Computed properties of SnPTe3 (P-1)

SnPTe3 was derived from SnAsTe3 (P21/m) by replacing As by P, then rearranging the P and Sn atoms into a pattern of space group P-1.

We optimised the atoms and lattice with plane-wave r2SCAN in VASP, keeping the symmetry. For comparison we relaxed it with PBEsol (VASP) and the machine-learned potential PET-OMAD-S.

Computing times, on virtual CPUs of a shared Intel Xeon server
Method | k-points | One run
r2SCAN (VASP) | 5×5×3 | not given
r2SCAN (GPAW) | 5×5×3 | 19 min on 8 CPUs
PBEsol (VASP) | 5×5×3 | not given
PET-OMAD-S | n/a | under 1 s on 1 CPU
One run is the wall time to compute the 20-atom cell from scratch, at fixed geometry with those k-points, plus any analysis of its bands, orbitals and charges, which differs between methods.

The formation energy's elemental references include orthorhombic P. The density of states is a broadened average over interpolated bands, and can be 20% or more from the value at the Fermi level itself.

Formation energy (eV/atom): r2SCAN gives 0.020, PBEsol gives 0.002, PET-OMAD-S gives −0.005
Volume per atom (Å³): r2SCAN gives 32.32, PBEsol gives 29.20, PET-OMAD-S gives 29.36
Bulk modulus (GPa): PET-OMAD-S gives 26
Density of states within 0.4 eV of E_F (states/eV per atom): r2SCAN gives 0.35, PBEsol gives 0.34

It has no band gap in r2SCAN, and the states at the Fermi level are mainly Te p and Sn s.

At 0 K, PET-OMAD-S finds no imaginary vibration in a supercell of 80 atoms. In r2SCAN another ordering, of space group P21/m, lies 8 meV/atom lower.

The crystal is triclinic, P-1 (No. 2), with a = 8.221 Å, b = 8.439 Å, c = 11.449 Å, α = 70.6°, β = 70.6°, γ = 62.0°. Its sites are P 2i (0.379, 0.364, 0.1203), 2i (0.738, 0.226, 0.4877); Sn 2i (0.871, 0.363, 0.1562), 2i (0.253, 0.245, 0.4947); Te 2i (0.008, 0.501, 0.6860), 2i (0.490, 0.457, 0.3460), 2i (0.282, 0.708, 0.0325), 2i (0.734, 0.750, 0.0068), 2i (0.048, 0.009, 0.6582), 2i (0.549, 0.052, 0.6537).